Computed properties of Cs6Ag3AuI2 (I4mm)

This crystal was built from Cs3Au2I (P4/mmm) by replacing 75% of the Au by Ag in an ordered pattern.

How was it computed?
Structure relaxed by r2SCAN in our DFT code. Also run on that structure: SCAN (VASP). Relaxed separately: PBEsol (our DFT code) and the machine-learned potential MACE-MPA-0+D3(BJ).

Computing times, on virtual CPUs of a shared AMD EPYC server
Method | k-points | One run
r2SCAN (our DFT code) | 4×4×4 | 64 s on 2 CPUs
PBEsol (our DFT code) | 4×4×4 | 55 s on 1 CPU
SCAN (VASP) | 4×4×4 | not given
HSE06 (our DFT code) | 3×3×3 | 56 s on 4 CPUs
DSH (our DFT code) | 3×3×3 | 75 s on 4 CPUs
MACE-MPA-0+D3(BJ) | n/a | under 1 s on 1 CPU
One run is the wall time to compute the 12-atom cell from scratch, at fixed geometry with those k-points, plus any analysis of its bands, orbitals and charges, which differs between methods. One run of DSH (our DFT code) leaves out the run for its permittivity.

Spin-orbit coupling is left out of the properties listed below, though the crystal holds I. The formation energy's elemental references include the I2 molecule.

Where are the atoms?
data_Cs6Ag3AuI2
_symmetry_space_group_name_H-M 'I4mm'
_symmetry_Int_Tables_number 107
_cell_length_a 6.348
_cell_length_b 6.348
_cell_length_c 26.792
_cell_angle_alpha 90
_cell_angle_beta 90
_cell_angle_gamma 90
loop_
_atom_site_label
_atom_site_fract_x
_atom_site_fract_y
_atom_site_fract_z
I1 0 0 0.251
I2 0 0 0.7511
Cs1 0 0.5 0.4977
Cs2 0 0.5 0.1645
Cs3 0 0.5 0.3379
Ag1 0 0 0.0786
Ag2 0 0 0.5771
Ag3 0 0 0.4216
Au1 0 0 0.9203

What does the calculation predict?
Property | r2SCAN | PBEsol | MACE-MPA-0+D3(BJ) | SCAN
Band gap (eV) | 0.72 | 0.39 | n/a | 0.87
Formation energy (eV/atom) | −0.634 | −0.494 | −0.567 | n/a
Volume per atom (Å³) | 44.99 | 41.64 | 42.87 | n/a
Bulk modulus (GPa) | n/a | 11 | 11 | n/a
Harmonic-mean electron mass (m_e) | 0.362 | 0.310 | n/a | n/a
Harmonic-mean hole mass (m_e) | 0.28 | 0.20 | n/a | n/a
Shear modulus (GPa) | n/a | 7 | 7 | n/a

In r2SCAN the gap is indirect; the valence edge is mainly Ag s.

What is known of its stability?
At 0 K, r2SCAN finds a vibration that is very soft or unstable.